Relaxed structures: Sc2SSe2

In Sc2SSe2, every Sc atom was replaced by Al, Ga, In or Lu. Each began in the structure of Sc2SSe2, and the atoms and the lattice relaxed within its symmetry.

Sc2SSe2 (Immm), relaxed in PBEsol (VASP):
{"group": "Immm", "cell": {"a": 3.684, "b": 5.35, "c": 11.307}, "sites": [["S", "2b", 0, 0.5, 0.5], ["Sc", "4i", 0, 0, 0.1584], ["Se", "4j", 0, 0.5, 0.1718]]}

Sc2SSe2 (Immm), relaxed in WC (SIESTA):
{"group": "Immm", "cell": {"a": 3.678, "b": 5.351, "c": 11.245}, "sites": [["S", "2b", 0, 0.5, 0.5], ["Sc", "4i", 0, 0, 0.159], ["Se", "4j", 0, 0.5, 0.1695]]}

Al2SSe2 (Immm), unstable to distortion according to a learned potential, relaxed in PBEsol (VASP):
{"group": "Immm", "cell": {"a": 3.502, "b": 5.176, "c": 10.826}, "sites": [["Al", "4i", 0, 0, 0.1583], ["S", "2b", 0, 0.5, 0.5], ["Se", "4j", 0, 0.5, 0.1785]]}

Al2SSe2 (Immm), unstable to distortion according to a learned potential, relaxed in WC (SIESTA):
{"group": "Immm", "cell": {"a": 3.519, "b": 5.198, "c": 10.83}, "sites": [["Al", "4i", 0, 0, 0.1588], ["S", "2b", 0, 0.5, 0.5], ["Se", "4j", 0, 0.5, 0.177]]}

Ga2SSe2 (Immm), unstable to distortion according to a learned potential, relaxed in PBEsol (VASP):
{"group": "Immm", "cell": {"a": 3.477, "b": 5.378, "c": 10.882}, "sites": [["Ga", "4i", 0, 0, 0.1608], ["S", "2b", 0, 0.5, 0.5], ["Se", "4j", 0, 0.5, 0.1725]]}

Ga2SSe2 (Immm), unstable to distortion according to a learned potential, relaxed in WC (SIESTA):
{"group": "Immm", "cell": {"a": 3.511, "b": 5.416, "c": 10.802}, "sites": [["Ga", "4i", 0, 0, 0.163], ["S", "2b", 0, 0.5, 0.5], ["Se", "4j", 0, 0.5, 0.1684]]}

In2SSe2 (Immm), unstable to distortion according to a learned potential, relaxed in PBEsol (VASP):
{"group": "Immm", "cell": {"a": 3.787, "b": 5.628, "c": 11.506}, "sites": [["In", "4i", 0, 0, 0.1613], ["S", "2b", 0, 0.5, 0.5], ["Se", "4j", 0, 0.5, 0.1737]]}

In2SSe2 (Immm), unstable to distortion according to a learned potential, relaxed in WC (SIESTA):
{"group": "Immm", "cell": {"a": 3.814, "b": 5.694, "c": 11.386}, "sites": [["In", "4i", 0, 0, 0.164], ["S", "2b", 0, 0.5, 0.5], ["Se", "4j", 0, 0.5, 0.1687]]}

Lu2SSe2 (Immm), relaxed in PBEsol (VASP):
{"group": "Immm", "cell": {"a": 3.838, "b": 5.525, "c": 11.812}, "sites": [["Lu", "4i", 0, 0, 0.1577], ["S", "2b", 0, 0.5, 0.5], ["Se", "4j", 0, 0.5, 0.1741]]}

Lu2SSe2 (Immm), relaxed in WC (SIESTA):
{"group": "Immm", "cell": {"a": 3.83, "b": 5.53, "c": 11.777}, "sites": [["Lu", "4i", 0, 0, 0.1581], ["S", "2b", 0, 0.5, 0.5], ["Se", "4j", 0, 0.5, 0.1727]]}

In2SSe2 (Immm), held on the lattice of Sc2SSe2, relaxed in r2SCAN (VASP):
{"group": "Immm", "cell": {"a": 3.738, "b": 5.403, "c": 11.528}, "sites": [["In", "4i", 0, 0, 0.1595], ["S", "2b", 0, 0.5, 0.5], ["Se", "4j", 0, 0.5, 0.1729]]}

In2SSe2 (Immm), held on the lattice of Sc2SSe2, relaxed in PBEsol (VASP):
{"group": "Immm", "cell": {"a": 3.685, "b": 5.35, "c": 11.305}, "sites": [["In", "4i", 0, 0, 0.162], ["S", "2b", 0, 0.5, 0.5], ["Se", "4j", 0, 0.5, 0.1658]]}

In2SSe2 (Immm), held on the lattice of Sc2SSe2, relaxed in WC (SIESTA):
{"group": "Immm", "cell": {"a": 3.68, "b": 5.35, "c": 11.243}, "sites": [["In", "4i", 0, 0, 0.1651], ["S", "2b", 0, 0.5, 0.5], ["Se", "4j", 0, 0.5, 0.1596]]}
